Relaxed structures: Pb8STe7

In Pb8STe7, every Pb atom was replaced by Ge, Cd or Sn. Each began in the structure of Pb8STe7, and the atoms and the lattice relaxed within its symmetry.

Sn8STe7 (Pmmm), held on the lattice of Pb8STe7, relaxed in PBEsol (VASP):
{"group": "Pmmm", "cell": {"a": 4.505, "b": 9.013, "c": 12.79}, "sites": [["S", "1c", 0, 0, 0.5], ["Sn", "2o", 0.5, 0.248, 0], ["Sn", "2p", 0.5, 0.2318, 0.5], ["Sn", "2q", 0, 0, 0.264], ["Sn", "2r", 0, 0.5, 0.252], ["Te", "1a", 0, 0, 0], ["Te", "1e", 0, 0.5, 0], ["Te", "1g", 0, 0.5, 0.5], ["Te", "4v", 0.5, 0.2499, 0.251]]}
